Computed properties of La2OS2 (Cmc21)

The starting structure is a calculated one from the Alexandria database (agm005942734).

Our DFT code relaxed the cell in HSE06, with our DFT code's soft PAW datasets, plane waves to 420 eV, Gaussian smearing of 0.02 eV. That geometry also served for the hybrid HISS+SOC (our DFT code). A copy was also relaxed with r2SCAN (our DFT code) and the machine-learned potential SevenNet-l3i5.

Computing times, on virtual CPUs of a shared AMD EPYC server
Method | k-points | One run
HSE06 (our DFT code) | 6×4×6 | 1.7 min on 4 CPUs
HSE06 (VASP) | 4×2×4 | not given
r2SCAN (our DFT code) | 6×4×6 | 1.8 min on 1 CPU
r2SCAN+D4 (VASP) | 6×4×6 | not given
MVS (VASP) | 6×4×6 | not given
HISS+SOC (our DFT code) | 3×2×3 | 5.3 min on 2 CPUs
SevenNet-l3i5 | n/a | under 1 s on 1 CPU
One run is the wall time to compute the 10-atom cell from scratch, at fixed geometry with those k-points, plus any analysis of its bands, orbitals and charges, which differs between methods. Semilocal runs correct the energies, forces and stresses of HSE06 (VASP) for a coarse k-mesh, and a single run's time leaves them out.

The formation energy's elemental references include the S8 molecule. HISS is a doubly range-separated hybrid on PBE, with exact exchange only at middle range.

The crystal is orthorhombic (Cmc21). Its primitive cell in POSCAR format:
La2OS2
1.0
4.0772 0 0
0 0 7.2832
2.0386 -7.7347 0
O S La
2 4 4
Direct
0.0948 0.1648 0.8104
0.9052 0.6648 0.1896
0.2987 0.984 0.4027
0.7013 0.484 0.5973
0.4597 0.3023 0.0806
0.5403 0.8023 0.9194
0.0549 0.4999 0.8903
0.9451 0.9999 0.1097
0.3375 0.5982 0.325
0.6625 0.0982 0.675

Property | Method and value
Band gap (eV) | HSE06 gives 3.06, r2SCAN gives 2.49, HISS+SOC gives 3.47
Formation energy (eV/atom) | HSE06 gives −2.866, r2SCAN gives −2.986, SevenNet-l3i5 gives −2.682
Volume per atom (Å³) | HSE06 gives 22.97, r2SCAN gives 23.17, SevenNet-l3i5 gives 23.13
Bulk modulus (GPa) | SevenNet-l3i5 gives 71
Harmonic-mean electron mass (m_e) | r2SCAN gives 0.668
Harmonic-mean hole mass (m_e) | r2SCAN gives 1.38

In HSE06 the gap is indirect; the conduction edge is mainly La d.

At 0 K, PBEsol in our DFT code finds no imaginary vibration at the zone centre.